Relaxed structures: LuScTa2O8

In LuScTa2O8, every Sc atom was replaced by Al or Y. Each began in the structure of LuScTa2O8, and the atoms and the lattice relaxed within its symmetry.

LuAlTa2O8 (P2), held on the lattice of LuScTa2O8, relaxed in PBE (VASP):
{"group": "P2", "cell": {"a": 4.916, "b": 5.773, "c": 5.205, "beta": 92.12}, "sites": [["Al", "1c", 0.5, 0.6647, 0], ["Lu", "1d", 0.5, 0.3273, 0.5], ["O", "2e", 0.1947, 0.1081, 0.681], ["O", "2e", 0.231, 0.8768, 0.1808], ["O", "2e", 0.2675, 0.3882, 0.1353], ["O", "2e", 0.2752, 0.6345, 0.6794], ["Ta", "1a", 0, 0.1704, 0], ["Ta", "1b", 0, 0.8224, 0.5]]}
